Relaxed structures: Sr3Nb2S7

Hydrostatic pressure was applied to Sr3Nb2S7. The atoms and the lattice relaxed at each pressure.

Sr3Nb2S7 (C2/m), unstable to distortion according to a learned potential, relaxed in PBEsol:
{"group": "C2/m", "cell": {"a": 6.739, "b": 6.736, "c": 12.595, "beta": 105.48}, "sites": [["Nb", "4i", 0.1021, 0, 0.1997], ["S", "2a", 0, 0, 0], ["S", "4i", 0.2006, 0, 0.4026], ["S", "8j", 0.1498, 0.2505, 0.8042], ["Sr", "2b", 0, 0.5, 0], ["Sr", "4i", 0.1837, 0.5, 0.3613]]}

Sr3Nb2S7 (C2/m), at 0.5 GPa, relaxed in PBEsol:
{"group": "C2/m", "cell": {"a": 6.726, "b": 6.723, "c": 12.566, "beta": 105.5}, "sites": [["Nb", "4i", 0.1016, 0, 0.1998], ["S", "2a", 0, 0, 0], ["S", "4i", 0.2009, 0, 0.403], ["S", "8j", 0.1504, 0.2503, 0.8043], ["Sr", "2b", 0, 0.5, 0], ["Sr", "4i", 0.1829, 0.5, 0.3612]]}

Sr3Nb2S7 (C2/m), at 1 GPa, relaxed in PBEsol:
{"group": "C2/m", "cell": {"a": 6.713, "b": 6.71, "c": 12.536, "beta": 105.52}, "sites": [["Nb", "4i", 0.1016, 0, 0.2], ["S", "2a", 0, 0, 0], ["S", "4i", 0.2012, 0, 0.4033], ["S", "8j", 0.1505, 0.2503, 0.8043], ["Sr", "2b", 0, 0.5, 0], ["Sr", "4i", 0.1827, 0.5, 0.3611]]}

Sr3Nb2S7 (C2/m), at 1.5 GPa, relaxed in PBEsol:
{"group": "C2/m", "cell": {"a": 6.701, "b": 6.698, "c": 12.508, "beta": 105.53}, "sites": [["Nb", "4i", 0.1016, 0, 0.2002], ["S", "2a", 0, 0, 0], ["S", "4i", 0.2015, 0, 0.4037], ["S", "8j", 0.1506, 0.2503, 0.8043], ["Sr", "2b", 0, 0.5, 0], ["Sr", "4i", 0.1824, 0.5, 0.3609]]}

Sr3Nb2S7 (C2/m), at 2 GPa, relaxed in PBEsol:
{"group": "C2/m", "cell": {"a": 6.689, "b": 6.685, "c": 12.48, "beta": 105.54}, "sites": [["Nb", "4i", 0.1016, 0, 0.2004], ["S", "2a", 0, 0, 0], ["S", "4i", 0.2018, 0, 0.404], ["S", "8j", 0.1507, 0.2503, 0.8043], ["Sr", "2b", 0, 0.5, 0], ["Sr", "4i", 0.1823, 0.5, 0.3608]]}
